Tetragonal CuZnAl4 from first principles

CuZnAl4 was modelled from NiZnAl4 (I41/amd) by replacing Ni by Cu.

The DFT code relaxed the cell in r2SCAN, with the DFT code's soft PAW datasets, plane waves to 500 eV, Gaussian smearing of 0.1 eV. A copy was also relaxed with PBEsol and the machine-learned potential SevenNet-0.

Computing times, on virtual CPUs of a shared AMD EPYC server
Method | k-points | One run
r2SCAN | 7×7×7 | 63 s on 1 CPU
PBEsol | 7×7×7 | 33 s on 1 CPU
r2SCAN+rVV10 | 7×7×7 | 54 s on 1 CPU
HSE06 | 7×7×7 | 78 s on 8 CPUs
HISS | 7×7×7 | 2 min on 8 CPUs
SevenNet-0 | n/a | under 1 s on 1 CPU
One run is the wall time to compute the 12-atom cell from scratch, at fixed geometry with those k-points, plus any analysis of its bands, orbitals and charges, which differs between methods.

The resistivity is only the part that phonons cause in a perfect, ordered crystal, by the Boltzmann equation with harmonic phonons and no thermal expansion. In tests, half of 74 compounds measured 1.1 to 2 times r2SCAN's value, or 1.2 to 2.1 times PBEsol's, in part from their defects. A quarter measured more, carbides often several times as much, and a few about a third less than was computed. The mean over directions is the inverse of the mean conductivity, and is near a polycrystal's value. The density of states is a broadened average over interpolated bands, and can be 20% or more from the value at the Fermi level itself.

Tetragonal, I41/amd (No. 141, origin choice 1), with a = 5.813 Å, c = 11.654 Å
Al 16f (0.260, 1/4, 0.1250)
Cu 4b (0, 0, 1/2)
Zn 4a (0, 0, 0)

At 0 K, r2SCAN finds no imaginary vibration in a supercell of 96 atoms.

Formation energy (eV/atom): r2SCAN gives −0.103, PBEsol gives −0.074, SevenNet-0 gives −0.079
Volume per atom (Å³): r2SCAN gives 16.41, PBEsol gives 16.38, SevenNet-0 gives 17.09
Resistivity from phonons at 300 K (mean over directions), in μΩ cm: r2SCAN gives 7.06, PBEsol gives 6.94
Bulk modulus (GPa): PBEsol gives 88, SevenNet-0 gives 79
Density of states within 0.4 eV of E_F (states/eV per atom): r2SCAN gives 0.24, PBEsol gives 0.27
Shear modulus (GPa): PBEsol gives 52, SevenNet-0 gives 24

It has no band gap in r2SCAN. It has none in HSE06 or HISS either.